Crystal record: Ca2Ga2Al2Se7S (Pm)

This crystal was modelled from CaGaAlS4 (Cmcm) by replacing 87.5% of the S by Se in an ordered pattern.

Structure relaxed by r2SCAN in our DFT code. Relaxed separately: the hybrid HSE06 (our DFT code) and PBEsol (our DFT code).

Computing times, on virtual CPUs of a shared AMD EPYC server
Method | k-points | One run
r2SCAN (our DFT code) | 4×4×4 | 3.1 min on 1 CPU
PBEsol (our DFT code) | 4×4×4 | 1.7 min on 1 CPU
r2SCAN+rVV10 (our DFT code) | 4×4×4 | 94 s on 2 CPUs
DD-r2SCANH (VASP) | 2×2×2 | not given
HSE06 (our DFT code) | 3×3×3 | 2.4 min on 2 CPUs
One run is the wall time to compute the 14-atom cell from scratch, at fixed geometry with those k-points, plus any analysis of its bands, orbitals and charges, which differs between methods. One run of DD-r2SCANH (VASP) leaves out the run for its permittivity. Semilocal runs correct the energies, forces and stresses of HSE06 (our DFT code) for a coarse k-mesh, and a single run's time leaves them out.

The formation energy's elemental references include the S8 molecule. The HSE06 k-mesh is coarse, which can put its gap about 0.05 eV off.

Property | r2SCAN | HSE06 | PBEsol
Band gap (eV) | 1.36 | 1.95 | 0.87
Formation energy (eV/atom) | −1.258 | −1.215 | −1.043
Volume per atom (Å³) | 25.86 | 26.01 | 25.34
Harmonic-mean electron mass (m_e) | 0.460 | n/a | 0.458
Long-wavelength refractive index | 2.31 | n/a | n/a

In r2SCAN the gap is nearly direct; the valence edge is mainly Se p; the conduction edge is mainly Ga s, Ca d and Se p. The hybrid DD-r2SCANH in the program VASP disagrees on the band gap, giving 2.51 eV.

At 0 K, r2SCAN finds a vibration that is very soft or unstable.

The crystal is monoclinic (Pm). Its primitive cell in POSCAR format:
Ca2Ga2Al2Se7S
1.0
3.9103 -5.926 0
3.9093 5.9253 0
0 0 7.814
Al Se S Ca Ga
2 7 1 2 2
Direct
0.3584 0.6274 0.75
0.6436 0.3672 0.25
0.7434 0.2357 0.0012
0.2361 0.7437 0.9956
0.2361 0.7437 0.5044
0.7434 0.2357 0.4988
0.7245 0.7258 0.75
0.2793 0.2791 0.25
0.7333 0.7326 0.25
0.2813 0.2818 0.75
0.0111 0.0109 0.5051
0.0111 0.0109 0.9949
0.6338 0.357 0.75
0.3645 0.6482 0.25